Relaxed structures: Hf2ZrTi2N5

In Hf2ZrTi2N5, every Hf atom was replaced by V or Nb. Each began in the structure of Hf2ZrTi2N5, and the atoms and the lattice relaxed within its symmetry.

Nb2ZrTi2N5 (Cm), held on the lattice of Hf2ZrTi2N5, relaxed in PBE (VASP):
{"group": "Cm", "cell": {"a": 9.945, "b": 4.456, "c": 7.039, "beta": 134.92}, "sites": [["N", "2a", 0.106, 0, 0.8], ["N", "2a", 0.2001, 0.5, 0.6044], ["N", "2a", 0.3026, 0, 0.4137], ["N", "2a", 0.398, 0.5, 0.1982], ["N", "2a", 0.4981, 0, 0.99], ["Nb", "2a", 0.3039, 0.5, 0.4029], ["Nb", "2a", 0.4077, 0, 0.2132], ["Ti", "2a", 0.0905, 0.5, 0.7782], ["Ti", "2a", 0.1913, 0, 0.6009], ["Zr", "2a", 0.0018, 0, 0.9984]]}
